Relaxed structures: TaNbMo4P6

Biaxial strain was applied to TaNbMo4P6 in the (100) plane. Positive strain is tensile. Indices refer to the conventional cell of the ordered crystal (Cm). The atoms and the rest of the lattice relaxed, so that the only stress is the imposed one.

TaNbMo4P6 (Cm), relaxed in PBEsol:
{"group": "Cm", "cell": {"a": 11.2, "b": 6.437, "c": 5.605, "beta": 120.01}, "sites": [["Mo", "2a", 0.0015, 0, 0.0036], ["Mo", "2a", 0.1651, 0.5, 0.667], ["Mo", "2a", 0.3332, 0.5, 0.331], ["Mo", "2a", 0.3334, 0, 0.3344], ["Nb", "2a", 0.1672, 0, 0.666], ["P", "4b", 0.1684, 0.2498, 0.003], ["P", "4b", 0.3333, 0.2562, 0.6637], ["P", "4b", 0.4984, 0.2498, 0.3333], ["Ta", "2a", 0.4994, 0, 0.998]]}

TaNbMo4P6 (Cm), -1.5% biaxial strain in the (100) plane, relaxed in r2SCAN:
{"group": "Cm", "cell": {"a": 11.385, "b": 6.352, "c": 5.576, "beta": 119.31}, "sites": [["Mo", "2a", 0.0023, 0, 0.003], ["Mo", "2a", 0.1642, 0.5, 0.6646], ["Mo", "2a", 0.3333, 0.5, 0.3298], ["Mo", "2a", 0.3335, 0, 0.3329], ["Nb", "2a", 0.1673, 0, 0.6645], ["P", "4b", 0.1686, 0.2507, 0.0048], ["P", "4b", 0.3333, 0.2567, 0.6654], ["P", "4b", 0.4981, 0.2502, 0.3344], ["Ta", "2a", 0.4992, 0, 0.9961]]}

TaNbMo4P6 (Cm), -1.5% biaxial strain in the (100) plane, relaxed in PBEsol:
{"group": "Cm", "cell": {"a": 11.281, "b": 6.34, "c": 5.521, "beta": 119.29}, "sites": [["Mo", "2a", 0.0022, 0, 0.0026], ["Mo", "2a", 0.1643, 0.5, 0.6645], ["Mo", "2a", 0.3333, 0.5, 0.3295], ["Mo", "2a", 0.3335, 0, 0.3329], ["Nb", "2a", 0.1674, 0, 0.6642], ["P", "4b", 0.1686, 0.2503, 0.0048], ["P", "4b", 0.3332, 0.2567, 0.6655], ["P", "4b", 0.4982, 0.2504, 0.3349], ["Ta", "2a", 0.4992, 0, 0.9959]]}

TaNbMo4P6 (Cm), -3% biaxial strain in the (100) plane, relaxed in r2SCAN:
{"group": "Cm", "cell": {"a": 11.476, "b": 6.255, "c": 5.491, "beta": 118.57}, "sites": [["Mo", "2a", 0.0031, 0, 0.002], ["Mo", "2a", 0.1633, 0.5, 0.6619], ["Mo", "2a", 0.3333, 0.5, 0.3279], ["Mo", "2a", 0.3336, 0, 0.3314], ["Nb", "2a", 0.1674, 0, 0.6626], ["P", "4b", 0.1688, 0.251, 0.0067], ["P", "4b", 0.3333, 0.2572, 0.6673], ["P", "4b", 0.498, 0.2507, 0.3361], ["Ta", "2a", 0.4991, 0, 0.9939]]}

TaNbMo4P6 (Cm), -3% biaxial strain in the (100) plane, relaxed in PBEsol:
{"group": "Cm", "cell": {"a": 11.381, "b": 6.244, "c": 5.436, "beta": 118.52}, "sites": [["Mo", "2a", 0.003, 0, 0.0013], ["Mo", "2a", 0.1634, 0.5, 0.6616], ["Mo", "2a", 0.3333, 0.5, 0.3275], ["Mo", "2a", 0.3336, 0, 0.3313], ["Nb", "2a", 0.1675, 0, 0.6622], ["P", "4b", 0.1688, 0.2506, 0.007], ["P", "4b", 0.3332, 0.2573, 0.6677], ["P", "4b", 0.4981, 0.2508, 0.3367], ["Ta", "2a", 0.499, 0, 0.9934]]}

TaNbMo4P6 (Cm), -4.5% biaxial strain in the (100) plane, relaxed in r2SCAN:
{"group": "Cm", "cell": {"a": 11.592, "b": 6.158, "c": 5.406, "beta": 117.79}, "sites": [["Mo", "2a", 0.0038, 0, 0.0006], ["Mo", "2a", 0.1625, 0.5, 0.6591], ["Mo", "2a", 0.3334, 0.5, 0.3255], ["Mo", "2a", 0.3337, 0, 0.3297], ["Nb", "2a", 0.1676, 0, 0.6603], ["P", "4b", 0.1689, 0.2513, 0.0091], ["P", "4b", 0.3333, 0.258, 0.6696], ["P", "4b", 0.4979, 0.2512, 0.3383], ["Ta", "2a", 0.4989, 0, 0.9911]]}

TaNbMo4P6 (Cm), -4.5% biaxial strain in the (100) plane, relaxed in PBEsol:
{"group": "Cm", "cell": {"a": 11.509, "b": 6.147, "c": 5.352, "beta": 117.71}, "sites": [["Mo", "2a", 0.0036, 0, 0.9996], ["Mo", "2a", 0.1626, 0.5, 0.6584], ["Mo", "2a", 0.3334, 0.5, 0.3248], ["Mo", "2a", 0.3338, 0, 0.3293], ["Nb", "2a", 0.1678, 0, 0.6597], ["P", "4b", 0.1689, 0.2509, 0.0095], ["P", "4b", 0.3331, 0.2581, 0.6703], ["P", "4b", 0.498, 0.2513, 0.3392], ["Ta", "2a", 0.4987, 0, 0.9903]]}

TaNbMo4P6 (Cm), -4.5% biaxial strain in the (100) plane, other dimensions held, relaxed in r2SCAN:
{"group": "Cm", "cell": {"a": 11.186, "b": 6.158, "c": 5.406, "beta": 118.88}, "sites": [["Mo", "2a", 0.0027, 0, 0.0019], ["Mo", "2a", 0.1638, 0.5, 0.6627], ["Mo", "2a", 0.3333, 0.5, 0.3282], ["Mo", "2a", 0.3336, 0, 0.3322], ["Nb", "2a", 0.1675, 0, 0.663], ["P", "4b", 0.1688, 0.2504, 0.0061], ["P", "4b", 0.3332, 0.2572, 0.6668], ["P", "4b", 0.4981, 0.2505, 0.3359], ["Ta", "2a", 0.4991, 0, 0.9944]]}

TaNbMo4P6 (Cm), -4.5% biaxial strain in the (100) plane, other dimensions held, relaxed in PBEsol:
{"group": "Cm", "cell": {"a": 11.076, "b": 6.147, "c": 5.352, "beta": 118.88}, "sites": [["Mo", "2a", 0.0025, 0, 0.0014], ["Mo", "2a", 0.1639, 0.5, 0.6626], ["Mo", "2a", 0.3332, 0.5, 0.3279], ["Mo", "2a", 0.3336, 0, 0.3322], ["Nb", "2a", 0.1676, 0, 0.6627], ["P", "4b", 0.1688, 0.25, 0.0061], ["P", "4b", 0.3331, 0.2571, 0.667], ["P", "4b", 0.4982, 0.2506, 0.3363], ["Ta", "2a", 0.4991, 0, 0.9942]]}
